Relaxed structures: Hf3Ge2

In Hf3Ge2, one Ge atom in 12 was replaced by In or Sb. All runs used one cell of 30 atoms, in which the atoms and the lattice relaxed.

Hf3Ge2 (P4/mbm), relaxed in SOGGA (VASP):
{"group": "P4/mbm", "cell": {"a": 7.068, "c": 3.635}, "sites": [["Ge", "4g", 0.1299, 0.3701, 0], ["Hf", "2a", 0, 0, 0], ["Hf", "4h", 0.1707, 0.6707, 0.5]]}

In substituting for Ge in Hf3Ge2 (P4/mbm), 1 in 12, relaxed in r2SCAN (our DFT code):
{"group": "Amm2", "cell": {"a": 11.1, "b": 10.154, "c": 10.121}, "sites": [["Ge", "2a", 0, 0, 0.1318], ["Ge", "4c", 0.3303, 0, 0.8692], ["Ge", "4c", 0.3337, 0, 0.1311], ["Ge", "4d", 0, 0.1313, 0.5002], ["Ge", "8f", 0.3367, 0.1306, 0.4993], ["Hf", "2b", 0.5, 0, 0.3287], ["Hf", "2b", 0.5, 0, 0.6726], ["Hf", "4c", 0.1674, 0, 0.33], ["Hf", "4c", 0.1707, 0, 0.6628], ["Hf", "4d", 0, 0.2452, 0.2484], ["Hf", "4e", 0.5, 0.1678, 0.9997], ["Hf", "8f", 0.1702, 0.1751, 0.0047], ["Hf", "8f", 0.3353, 0.25, 0.7497], ["In", "2a", 0, 0, 0.8693]]}

In substituting for Ge in Hf3Ge2 (P4/mbm), 1 in 12, relaxed in PBEsol (our DFT code):
{"group": "Amm2", "cell": {"a": 10.967, "b": 10.1, "c": 10.067}, "sites": [["Ge", "2a", 0, 0, 0.1313], ["Ge", "4c", 0.3298, 0, 0.87], ["Ge", "4c", 0.3334, 0, 0.1304], ["Ge", "4d", 0, 0.1305, 0.5003], ["Ge", "8f", 0.3371, 0.13, 0.4991], ["Hf", "2b", 0.5, 0, 0.3276], ["Hf", "2b", 0.5, 0, 0.6736], ["Hf", "4c", 0.1675, 0, 0.3296], ["Hf", "4c", 0.1709, 0, 0.6629], ["Hf", "4d", 0, 0.2451, 0.2486], ["Hf", "4e", 0.5, 0.1682, 0.9996], ["Hf", "8f", 0.1701, 0.176, 0.0049], ["Hf", "8f", 0.3351, 0.25, 0.7497], ["In", "2a", 0, 0, 0.8695]]}

In substituting for Ge in Hf3Ge2 (P4/mbm), 1 in 12, relaxed in SOGGA (VASP):
{"group": "Amm2", "cell": {"a": 10.919, "b": 10.075, "c": 10.045}, "sites": [["Ge", "2a", 0, 0, 0.1312], ["Ge", "4c", 0.3297, 0, 0.8704], ["Ge", "4c", 0.3333, 0, 0.1301], ["Ge", "4d", 0, 0.1301, 0.5003], ["Ge", "8f", 0.3371, 0.1296, 0.4991], ["Hf", "2b", 0.5, 0, 0.3274], ["Hf", "2b", 0.5, 0, 0.6738], ["Hf", "4c", 0.1675, 0, 0.3296], ["Hf", "4c", 0.1709, 0, 0.6631], ["Hf", "4d", 0, 0.2452, 0.2486], ["Hf", "4e", 0.5, 0.1683, 0.9996], ["Hf", "8f", 0.17, 0.1761, 0.0048], ["Hf", "8f", 0.335, 0.2499, 0.7497], ["In", "2a", 0, 0, 0.8696]]}

In substituting for Ge in Hf3Ge2 (P4/mbm), 1 in 12, relaxed in HSE06 (our DFT code):
{"group": "Amm2", "cell": {"a": 11.129, "b": 10.166, "c": 10.135}, "sites": [["Ge", "2a", 0, 0, 0.1318], ["Ge", "4c", 0.3304, 0, 0.8692], ["Ge", "4c", 0.3337, 0, 0.1311], ["Ge", "4d", 0, 0.1313, 0.5003], ["Ge", "8f", 0.3366, 0.1306, 0.4993], ["Hf", "2b", 0.5, 0, 0.3288], ["Hf", "2b", 0.5, 0, 0.6726], ["Hf", "4c", 0.1673, 0, 0.33], ["Hf", "4c", 0.1706, 0, 0.6629], ["Hf", "4d", 0, 0.2453, 0.2483], ["Hf", "4e", 0.5, 0.1677, 0.9998], ["Hf", "8f", 0.1702, 0.1749, 0.0046], ["Hf", "8f", 0.3355, 0.2499, 0.7497], ["In", "2a", 0, 0, 0.8693]]}

Sb substituting for Ge in Hf3Ge2 (P4/mbm), 1 in 12, relaxed in r2SCAN (our DFT code):
{"group": "Amm2", "cell": {"a": 11.152, "b": 10.099, "c": 10.127}, "sites": [["Ge", "2a", 0, 0, 0.1384], ["Ge", "4c", 0.3322, 0, 0.8689], ["Ge", "4c", 0.3341, 0, 0.1315], ["Ge", "4d", 0, 0.1314, 0.4993], ["Ge", "8f", 0.3362, 0.1313, 0.499], ["Hf", "2b", 0.5, 0, 0.3297], ["Hf", "2b", 0.5, 0, 0.6706], ["Hf", "4c", 0.1691, 0, 0.3317], ["Hf", "4c", 0.1721, 0, 0.6618], ["Hf", "4d", 0, 0.2459, 0.2475], ["Hf", "4e", 0.5, 0.1677, 0.9998], ["Hf", "8f", 0.1703, 0.1724, 0.0044], ["Hf", "8f", 0.3358, 0.2497, 0.7498], ["Sb", "2a", 0, 0, 0.8678]]}

Sb substituting for Ge in Hf3Ge2 (P4/mbm), 1 in 12, relaxed in PBEsol (our DFT code):
{"group": "Amm2", "cell": {"a": 10.992, "b": 10.057, "c": 10.087}, "sites": [["Ge", "2a", 0, 0, 0.1379], ["Ge", "4c", 0.332, 0, 0.8692], ["Ge", "4c", 0.3341, 0, 0.1312], ["Ge", "4d", 0, 0.131, 0.4992], ["Ge", "8f", 0.3364, 0.1309, 0.4989], ["Hf", "2b", 0.5, 0, 0.329], ["Hf", "2b", 0.5, 0, 0.6714], ["Hf", "4c", 0.1691, 0, 0.3313], ["Hf", "4c", 0.1719, 0, 0.6622], ["Hf", "4d", 0, 0.2459, 0.2475], ["Hf", "4e", 0.5, 0.1682, 0.9997], ["Hf", "8f", 0.1701, 0.1729, 0.0045], ["Hf", "8f", 0.3354, 0.2497, 0.7498], ["Sb", "2a", 0, 0, 0.8679]]}

Sb substituting for Ge in Hf3Ge2 (P4/mbm), 1 in 12, relaxed in SOGGA (VASP):
{"group": "Amm2", "cell": {"a": 10.95, "b": 10.033, "c": 10.063}, "sites": [["Ge", "2a", 0, 0, 0.1374], ["Ge", "4c", 0.3319, 0, 0.8697], ["Ge", "4c", 0.3341, 0, 0.1308], ["Ge", "4d", 0, 0.1306, 0.4992], ["Ge", "8f", 0.3365, 0.1305, 0.4989], ["Hf", "2b", 0.5, 0, 0.3288], ["Hf", "2b", 0.5, 0, 0.6717], ["Hf", "4c", 0.1691, 0, 0.3312], ["Hf", "4c", 0.1719, 0, 0.6624], ["Hf", "4d", 0, 0.2459, 0.2476], ["Hf", "4e", 0.5, 0.1683, 0.9997], ["Hf", "8f", 0.1701, 0.1731, 0.0044], ["Hf", "8f", 0.3352, 0.2497, 0.7499], ["Sb", "2a", 0, 0, 0.8681]]}

Sb substituting for Ge in Hf3Ge2 (P4/mbm), 1 in 12, relaxed in HSE06 (our DFT code):
{"group": "Amm2", "cell": {"a": 11.177, "b": 10.109, "c": 10.138}, "sites": [["Ge", "2a", 0, 0, 0.1383], ["Ge", "4c", 0.3322, 0, 0.869], ["Ge", "4c", 0.3341, 0, 0.1313], ["Ge", "4d", 0, 0.1313, 0.4992], ["Ge", "8f", 0.336, 0.1312, 0.499], ["Hf", "2b", 0.5, 0, 0.3298], ["Hf", "2b", 0.5, 0, 0.6704], ["Hf", "4c", 0.1691, 0, 0.3317], ["Hf", "4c", 0.1718, 0, 0.6621], ["Hf", "4d", 0, 0.2461, 0.2476], ["Hf", "4e", 0.5, 0.1678, 0.9998], ["Hf", "8f", 0.1702, 0.1722, 0.0042], ["Hf", "8f", 0.3361, 0.2497, 0.7498], ["Sb", "2a", 0, 0, 0.868]]}
